Relaxed structures: Hf2Cu

In Hf2Cu, every Cu atom was replaced by Ag, Au or Hg. Each began in the structure of Hf2Cu, and the atoms and the lattice relaxed within its symmetry.

Hf2Cu (I4/mmm), relaxed in AM05 (SIESTA):
{"group": "I4/mmm", "cell": {"a": 3.127, "c": 10.969}, "sites": [["Cu", "2a", 0, 0, 0], ["Hf", "4e", 0, 0, 0.3443]]}

Hf2Au (I4/mmm), relaxed in AM05 (SIESTA):
{"group": "I4/mmm", "cell": {"a": 3.203, "c": 11.494}, "sites": [["Au", "2a", 0, 0, 0], ["Hf", "4e", 0, 0, 0.3379]]}

Hf2Hg (I4/mmm), relaxed in PBEsol (VASP):
{"group": "I4/mmm", "cell": {"a": 3.292, "c": 11.593}, "sites": [["Hf", "4e", 0, 0, 0.3344], ["Hg", "2a", 0, 0, 0]]}

Hf2Hg (I4/mmm), relaxed in PBE (Quantum ESPRESSO):
{"group": "I4/mmm", "cell": {"a": 3.34, "c": 11.783}, "sites": [["Hf", "4e", 0, 0, 0.3339], ["Hg", "2a", 0, 0, 0]]}

Hf2Hg (I4/mmm), relaxed in AM05 (SIESTA):
{"group": "I4/mmm", "cell": {"a": 3.283, "c": 11.443}, "sites": [["Hf", "4e", 0, 0, 0.335], ["Hg", "2a", 0, 0, 0]]}

Hf2Au (I4/mmm), held on the lattice of Hf2Cu, relaxed in PBEsol (VASP):
{"group": "I4/mmm", "cell": {"a": 3.137, "c": 10.982}, "sites": [["Au", "2a", 0, 0, 0], ["Hf", "4e", 0, 0, 0.338]]}

Hf2Au (I4/mmm), held on the lattice of Hf2Cu, relaxed in AM05 (SIESTA):
{"group": "I4/mmm", "cell": {"a": 3.127, "c": 10.968}, "sites": [["Au", "2a", 0, 0, 0], ["Hf", "4e", 0, 0, 0.3378]]}
